Computed properties of CaMgSiCO6 (R3)

CaMgSiCO6 was built from CaMgC2O6 (R-3; itself made from CaCO3 by substitution) by replacing 50% of the C by Si in an ordered pattern.

Structure relaxed by PBEsol in the program Quantum ESPRESSO. Also run on that structure: the hybrid HSE06 (VASP). Relaxed separately: the machine-learned potential MACE-MPA-0.

Computing times, on virtual CPUs of a shared server
Method | k-points | One run
PBEsol (Quantum ESPRESSO) | 6×6×6 | 3.4 min on 1 CPU
revTPSS (VASP) | 6×6×6 | not given
HSE06 (VASP) | 3×3×3 | not given
MACE-MPA-0 | n/a | under 1 s on 1 CPU
One run is the wall time to compute the 10-atom cell from scratch, at fixed geometry with those k-points, plus any analysis of its bands, orbitals and charges, which differs between methods.

The formation energy's elemental references include diamond-cubic C.

The crystal is trigonal (R3). Its primitive cell in POSCAR format:
CaMgSiCO6
1.0
-5.0061 0 0
-2.503 4.3354 0
2.503 -1.4451 -5.2813
Si C O Mg Ca
1 1 6 1 1
Direct
0.7613 0.7613 0.284
0.2424 0.2424 0.7273
0.7335 0.4545 0.2681
0.4545 0.0802 0.2681
0.9722 0.2681 0.7297
0.2681 0.4894 0.7297
0.4894 0.9722 0.7297
0.0802 0.7335 0.2681
0.4993 0.4993 0.4978
0.9991 0.9991 0.9974

Ca has 6 O at 2.30 to 2.42 Å; Mg has 6 O at 2.04 to 2.18 Å; Si has 3 O at 1.57 Å.

At 0 K, MACE-MPA-0 finds no imaginary vibration in a supercell of 80 atoms.

Property | Method and value
Band gap (eV) | PBEsol gives 4.09, HSE06 gives 6.05
Formation energy (eV/atom) | PBEsol gives −2.443, MACE-MPA-0 gives −2.511
Volume per atom (Å³) | PBEsol gives 11.46, MACE-MPA-0 gives 12.01
Bulk modulus (GPa) | MACE-MPA-0 gives 77
Harmonic-mean electron mass (m_e) | PBEsol gives 0.751

In PBEsol the gap is indirect; the valence edge is mainly O p.